RhBiS2 (R-3m)

The starting structure is a calculated one from the Alexandria database (agm002780722).

How was it computed?
We optimised the atoms and lattice with plane-wave r2SCAN in our DFT code, keeping the symmetry. We then ran PBEsol+SOC (VASP) on the result. For comparison we relaxed it with PBEsol (our DFT code) and the machine-learned potential PET-OMat-S.

Computing times, on virtual CPUs of a shared AMD EPYC server
Method | k-points | One run
r2SCAN (our DFT code) | 11×11×11 | 44 s on 1 CPU
PBEsol (our DFT code) | 11×11×11 | 27 s on 1 CPU
PBEsol+SOC (VASP) | 11×11×11 | not given
OFR2 (VASP) | 11×11×11 | not given
r2SCAN (our DFT code, second run) | 11×11×11 | 29 s on 1 CPU
HSE06 (our DFT code) | 10×10×10 | 43 s on 8 CPUs
HISS (our DFT code) | 10×10×10 | 28 s on 8 CPUs
PET-OMat-S | n/a | under 1 s on 1 CPU
PBEsol+DMFT (w2dynamics) | 12×12×12 | not given
One run is the wall time to compute the 4-atom cell from scratch, at fixed geometry with those k-points, plus any analysis of its bands, orbitals and charges, which differs between methods. DMFT's k-points and times are for primitive cells, which can have fewer atoms, and one run covers its bands and all the iterations of its loop.

The formation energy's elemental references include the S8 molecule. The density of states is a broadened average over interpolated bands, and can be 20% or more from the value at the Fermi level itself.

Where are the atoms?
The crystal is trigonal (R-3m). Its primitive cell in fractional coordinates:
a, b, c = 3.537, 3.537, 8.304 Å; α, β, γ = 102.3°, 90°, 60°
S 0.1169 0.7661 0.6492
S 0.8831 0.2339 0.3508
Rh 0.5 0 0.5
Bi 0 0 0

What does the calculation predict?
Property | r2SCAN | PBEsol | PBEsol+SOC | PET-OMat-S
Formation energy (eV/atom) | −0.483 | −0.443 | n/a | −0.359
Bulk modulus (GPa) | n/a | 95 | n/a | 80
Density of states within 0.4 eV of E_F (states/eV per atom) | 0.19 | 0.25 | 0.30 | n/a
Shear modulus (GPa) | n/a | 22 | n/a | 17

What is known of its stability?
At 0 K, PBEsol finds no imaginary vibration at the zone centre, though PET-OMat-S finds a vibration that is very soft or unstable.